Orthorhombic SrPbSnO4 from first principles

SrPbSnO4 was derived from Sr2SnO4 (I4/mmm) by replacing 50% of the Sr by Ca in an ordered pattern, then replacing Ca by Pb.

We optimised the atoms and lattice with plane-wave HSE06 in VASP, keeping the symmetry. For comparison we relaxed it with r2SCAN (VASP) and the machine-learned potential MACE-MPA-0.

Computing times, on virtual CPUs of a shared Intel Xeon server
Method | k-points | One run
HSE06 (VASP) | 3×3×3 | 13 min on 16 CPUs
r2SCAN (VASP) | 5×5×5 | 3.4 min on 4 CPUs
LAK (VASP) | 5×5×5 | 9.3 min on 2 CPUs
DD-RSH-CAM (VASP) | 3×3×3 | 9.7 min on 16 CPUs
G0W0@r2SCAN (VASP) | 3×3×3 | 39 min on 16 CPUs
evGW0@PBEsol (VASP) | 2×2×2 | 41 min on 16 CPUs
evGW0+BSE (VASP) | 4×5×5 | 30 min on 16 CPUs
MACE-MPA-0 | n/a | under 1 s on 1 CPU
One run is the wall time to compute the 14-atom cell from scratch, at fixed geometry with those k-points, plus any analysis of its bands, orbitals and charges, which differs between methods. One run of DD-RSH-CAM (VASP) leaves out the run for its permittivity. Semilocal runs correct the energies, forces and stresses of HSE06 (VASP) for a coarse k-mesh, and a single run's time leaves them out. The time of a method with +BSE in its name includes its semilocal bands and screening, but not the run whose gap it borrows.

A machine-learned potential finds that this structure, once disturbed, distorts and gains at least 28 meV per atom. Spin-orbit coupling is left out of the properties listed below, though the crystal holds Pb. The HSE06 k-mesh is coarse, which can put its gap about 0.05 eV off.

data_SrPbSnO4
_symmetry_space_group_name_H-M 'Cmcm'
_symmetry_Int_Tables_number 63
_cell_length_a 5.744
_cell_length_b 12.674
_cell_length_c 5.759
_cell_angle_alpha 90
_cell_angle_beta 90
_cell_angle_gamma 90
loop_
_atom_site_label
_atom_site_fract_x
_atom_site_fract_y
_atom_site_fract_z
O1 0.25 0.25 0
O2 0 0.5858 0.25
O3 0 0.0883 0.75
Sr1 0 0.3942 0.25
Pb1 0 0.0971 0.25
Sn1 0 0.7479 0.25

Sn has 6 O at 2.03 to 2.08 Å.

At 0 K, MACE-MPA-0 finds it unstable, with imaginary vibration at the zone centre (down to 119i cm⁻¹).

Property | Method and value
Band gap (eV) | HSE06 gives 3.92, r2SCAN gives 3.29
Formation energy (eV/atom) | HSE06 gives −1.853, r2SCAN gives −2.057, MACE-MPA-0 gives −1.969
Volume per atom (Å³) | HSE06 gives 14.97, r2SCAN gives 15.05, MACE-MPA-0 gives 15.49

In HSE06 the gap is indirect. The self-consistent evGW0@PBEsol in the program VASP gives a band gap of 3.81 eV. Excitons were added by the Bethe-Salpeter equation (evGW0+BSE, in VASP), on PBEsol bands moved rigidly to the gap of evGW0@PBEsol. The equation's k-mesh and limited bands can put its refractive index 5% off, or 10% near the absorption edge. Too narrow a borrowed gap puts the excitons too low by as much, and an index too high. In evGW0+BSE, the mean refractive index at 589 nm is 2.53.